Relaxed structures: Sn4GeS3Te2

Films of Sn4GeS3Te2 with (010) faces were cut to different thicknesses. Each has the bulk's composition, and bare surfaces. Indices refer to the conventional cell of the ordered crystal (Cm). On the hexagonal axes of the simpler crystal in which S and Ge aren't told apart, (010) is of the type {11-20}. The in-plane lattice was held at the bulk's, and all atoms relaxed.

The (010) surface of Sn4GeS3Te2 (R3m), 4.2 Å film, relaxed in PBEsol:
20
Lattice="17.2268 -0.0002 0 -1.0071 7.1325 0 0 0 15.0791" pbc="T T F"
Sn 6.387 2.265 6.433
Te 11.609 2.979 6.372
Te 15.055 5.595 6.421
Sn 2.434 6.22 6.459
Sn 9.377 5.438 6.572
Sn 13.744 0.778 6.716
Ge -0.279 3.447 6.728
S 1.649 1.1 6.889
S 8.476 0.178 7.112
S 4.536 4.096 7.12
S 5.04 0.53 7.959
S 7.972 3.744 7.967
S 1.145 4.666 8.19
Sn 13.241 4.344 8.363
Ge -0.782 7.013 8.351
Sn 9.88 1.872 8.507
Sn 2.938 2.654 8.62
Sn 5.883 5.831 8.646
Te 15.558 2.029 8.658
Te 11.105 6.545 8.707

The (010) surface of Sn4GeS3Te2 (R3m), 6.2 Å film, relaxed in PBEsol:
30
Lattice="17.2268 -0.0002 0 -1.0071 7.1325 0 0 0 17.1583" pbc="T T F"
Te 11.809 2.77 6.428
Sn 13.485 0.561 6.532
Sn 8.926 5.006 6.472
Te 15.303 5.432 6.472
Sn 6.267 2.437 6.572
Sn 2.549 6.842 6.564
S 4.546 4.157 6.702
S 7.494 6.971 6.719
S 1.674 1.25 6.751
Ge -0.137 3.756 7.188
S 5.053 1.005 8.579
Sn 9.937 1.332 8.579
Te 15.287 1.804 8.579
Sn 2.983 2.969 8.579
S 7.787 3.596 8.579
Sn 13.438 4.162 8.579
S 1.426 5.455 8.579
Sn 5.861 5.791 8.579
Te 10.858 6.074 8.579
Ge -0.52 7.131 8.579
Ge -0.137 3.756 9.971
S 1.674 1.25 10.407
S 7.494 6.971 10.439
S 4.546 4.157 10.457
Sn 13.485 0.561 10.626
Sn 6.267 2.437 10.587
Sn 2.549 6.842 10.594
Te 11.809 2.77 10.73
Sn 8.926 5.006 10.686
Te 15.303 5.432 10.686

The (010) surface of Sn4GeS3Te2 (R3m), 8.3 Å film, relaxed in PBEsol:
40
Lattice="17.2268 -0.0002 0 -1.0071 7.1325 0 0 0 19.2374" pbc="T T F"
Te 11.542 2.814 6.22
Te 15.175 5.676 6.321
Sn 13.733 0.782 6.458
Sn 6.38 2.354 6.454
Sn 9.242 5.221 6.49
Sn 2.371 6.375 6.492
Ge -0.235 3.584 6.713
S 7.396 7.096 6.843
S 1.71 1.269 6.891
S 4.55 4.187 6.944
S 5.061 0.62 7.994
S 8.004 3.638 8.162
Sn 13.258 4.282 8.164
Sn 9.853 1.582 8.339
S 1.113 4.78 8.296
Ge -0.749 7.109 8.321
Te 15.491 2.021 8.503
Te 11.15 6.463 8.464
Sn 3.029 2.8 8.608
Sn 5.89 5.805 8.565
Sn 2.525 6.366 10.63
Sn 6.393 2.238 10.672
Te 14.988 5.587 10.734
Te 11.654 2.896 10.773
S 1.616 1.214 10.942
Ge -0.246 3.543 10.916
Sn 9.35 5.148 10.898
S 8.508 0.072 11.076
Sn 13.762 0.716 11.073
S 4.558 4.187 11.243
S 5.054 0.621 12.294
S 1.206 4.835 12.346
S 7.899 3.53 12.394
Ge 0.268 0.017 12.524
Sn 9.746 1.655 12.747
Sn 2.874 2.809 12.745
Sn 13.229 4.349 12.78
Sn 5.876 5.92 12.784
Te 15.679 2.109 12.916
Te 11.038 6.38 13.018
